Crystal record: Ba4SnTe3S12 (Pm)

This crystal was modelled from BaTeS3 (Pnma) by replacing 25% of the Te by Sn in an ordered pattern.

PBEsol: plane-wave DFT (VASP), gave the structure
HSE06: hybrid DFT (VASP), at the PBEsol geometry
PET-OMat-S: machine-learned potential, relaxed for itself

Computing times, on virtual CPUs of a shared Intel Xeon server
Method | k-points | One run
PBEsol (VASP) | 3×3×2 | 3.7 min on 4 CPUs
r2SCAN (VASP) | 3×3×2 | 12 min on 2 CPUs
HSE06 (VASP) | 2×2×1 | 4 min on 8 CPUs
HSEsol (VASP) | 2×2×1 | 3.9 min on 8 CPUs
PET-OMat-S | n/a | under 1 s on 1 CPU
One run is the wall time to compute the 20-atom cell from scratch, at fixed geometry with those k-points, plus any analysis of its bands, orbitals and charges, which differs between methods.

A machine-learned potential finds that this structure, once disturbed, distorts and gains at least 18 meV per atom. Spin-orbit coupling is left out of the properties listed below, though the crystal holds Te. The formation energy's elemental references include the S8 molecule. Optical values are for the mean permittivity over polarisations, from direct transitions, broadened by 0.1 eV or more, and lack excitons, local fields and phonons. They have a k-mesh of their own (4×4×4), which can leave them a few per cent off. For HSE06 they come from the transitions of PBEsol, all moved by the difference between the direct gaps, which can jump by a few tenths of an eV where that gap changes its k-point or its bands. The onset of absorption is not the band gap. In tests on known crystals, it was typically 23% too low in PBEsol and 8% too low in r2SCAN, but 9% too high with the hybrid HSE06.

The crystal is monoclinic (Pm). Its primitive cell in extended XYZ format, in Å:
20
Lattice="6.7672 0 0.0004 0 6.8772 0 -0.005 0 11.1713" pbc="T T T"
S 4.439 1.719 0.804
S 2.423 5.158 10.471
S 5.809 5.158 6.269
S 0.932 1.719 4.869
S 4.433 3.449 3.786
S 2.437 3.351 7.314
S 5.828 3.341 9.429
S 0.944 3.493 1.774
S 0.944 6.822 1.774
S 5.828 0.097 9.429
S 2.437 0.087 7.314
S 4.433 6.867 3.786
Sn 6.266 1.719 2.808
Te 0.269 5.158 8.358
Te 3.647 5.158 8.386
Te 2.875 1.719 2.793
Ba 5.105 1.719 6.582
Ba 1.721 5.158 4.601
Ba 5.145 5.158 0.955
Ba 1.705 1.719 10.214

Band gap (eV): PBEsol gives 1.04, HSE06 gives 1.69
Formation energy (eV/atom): PBEsol gives −0.972, PET-OMat-S gives −0.917
Volume per atom (Å³): PBEsol gives 26.00, PET-OMat-S gives 29.07
Onset of strong absorption (10 per μm), in eV: PBEsol gives 1.96, HSE06 gives 2.53

In PBEsol the gap is indirect; the valence edge is mainly S p; the conduction edge is mainly S p and Sn s.

At 0 K, PET-OMat-S finds it unstable, with imaginary vibration at the zone centre (down to 80i cm⁻¹).